Relaxed structures: TeO2

In TeO2, every Te atom was replaced by S or Se. Each began in the structure of TeO2, and the atoms and the lattice relaxed within its symmetry.

TeO2 (Fdd2), relaxed in SOGGA (VASP):
{"group": "Fdd2", "cell": {"a": 7.603, "b": 10.534, "c": 4.546}, "sites": [["O", "16b", 0.0888, 0.1912, 0.9664], ["Te", "8a", 0, 0, 0.01]]}

SO2 (Fdd2), relaxed in SOGGA (VASP):
{"group": "Fdd2", "cell": {"a": 10.012, "b": 11.911, "c": 4.15}, "sites": [["O", "16b", 0.1017, 0.0576, 0.2477], ["S", "8a", 0, 0, 0.0619]]}

SO2 (Fdd2), relaxed in HSE06 (VASP):
{"group": "Fdd2", "cell": {"a": 10.731, "b": 12.492, "c": 4.308}, "sites": [["O", "16b", 0.0891, 0.0597, 0.2432], ["S", "8a", 0, 0, 0.0708]]}

SeO2 (Fdd2), unstable to distortion according to a learned potential, relaxed in SOGGA (VASP):
{"group": "Fdd2", "cell": {"a": 7.753, "b": 9.874, "c": 4.304}, "sites": [["O", "16b", 0.1018, 0.3079, 0.5246], ["Se", "8a", 0, 0, 0.008]]}

SeO2 (Fdd2), unstable to distortion according to a learned potential, relaxed in HSE06 (VASP):
{"group": "Fdd2", "cell": {"a": 8.022, "b": 9.872, "c": 4.339}, "sites": [["O", "16b", 0.1102, 0.3108, 0.5205], ["Se", "8a", 0, 0, 0.0162]]}
